Relaxed structures: InTe

Biaxial strain was applied to InTe in the (0001) plane. Positive strain is tensile. The atoms and the rest of the lattice relaxed, so that the only stress is the imposed one.

InTe (R-3m), relaxed in r2SCAN+rVV10 (VASP):
{"group": "R-3m", "cell": {"a": 4.323, "c": 26.733}, "sites": [["In", "6c", 0, 0, 0.052], ["Te", "6c", 0, 0, 0.2298]]}

InTe (R-3m), -0.8% biaxial strain in the (0001) plane, relaxed in r2SCAN+D3(BJ) (VASP):
{"group": "R-3m", "cell": {"a": 4.29, "c": 26.897}, "sites": [["In", "6c", 0, 0, 0.0516], ["Te", "6c", 0, 0, 0.23]]}

InTe (R-3m), -0.8% biaxial strain in the (0001) plane, relaxed in rev-vdW-DF2 (Quantum ESPRESSO):
{"group": "R-3m", "cell": {"a": 4.321, "c": 26.711}, "sites": [["In", "6c", 0, 0, 0.0522], ["Te", "6c", 0, 0, 0.2287]]}

InTe (R-3m), -1.6% biaxial strain in the (0001) plane, relaxed in r2SCAN+D3(BJ) (VASP):
{"group": "R-3m", "cell": {"a": 4.255, "c": 27.035}, "sites": [["In", "6c", 0, 0, 0.0513], ["Te", "6c", 0, 0, 0.2298]]}

InTe (R-3m), -1.6% biaxial strain in the (0001) plane, relaxed in rev-vdW-DF2 (Quantum ESPRESSO):
{"group": "R-3m", "cell": {"a": 4.286, "c": 26.847}, "sites": [["In", "6c", 0, 0, 0.052], ["Te", "6c", 0, 0, 0.2285]]}

InTe (R-3m), -1.6% biaxial strain in the (0001) plane, relaxed in r2SCAN+rVV10 (VASP):
{"group": "R-3m", "cell": {"a": 4.254, "c": 27.027}, "sites": [["In", "6c", 0, 0, 0.0513], ["Te", "6c", 0, 0, 0.2295]]}

InTe (R-3m), -2.4% biaxial strain in the (0001) plane, relaxed in r2SCAN+D3(BJ) (VASP):
{"group": "R-3m", "cell": {"a": 4.221, "c": 27.161}, "sites": [["In", "6c", 0, 0, 0.051], ["Te", "6c", 0, 0, 0.2296]]}

InTe (R-3m), -2.4% biaxial strain in the (0001) plane, relaxed in rev-vdW-DF2 (Quantum ESPRESSO):
{"group": "R-3m", "cell": {"a": 4.251, "c": 26.986}, "sites": [["In", "6c", 0, 0, 0.0516], ["Te", "6c", 0, 0, 0.2284]]}

InTe (R-3m), -2.4% biaxial strain in the (0001) plane, other dimensions held, relaxed in r2SCAN+D3(BJ) (VASP):
{"group": "R-3m", "cell": {"a": 4.221, "c": 26.757}, "sites": [["In", "6c", 0, 0, 0.0516], ["Te", "6c", 0, 0, 0.2284]]}

InTe (R-3m), -2.4% biaxial strain in the (0001) plane, other dimensions held, relaxed in rev-vdW-DF2 (Quantum ESPRESSO):
{"group": "R-3m", "cell": {"a": 4.251, "c": 26.572}, "sites": [["In", "6c", 0, 0, 0.0523], ["Te", "6c", 0, 0, 0.2272]]}
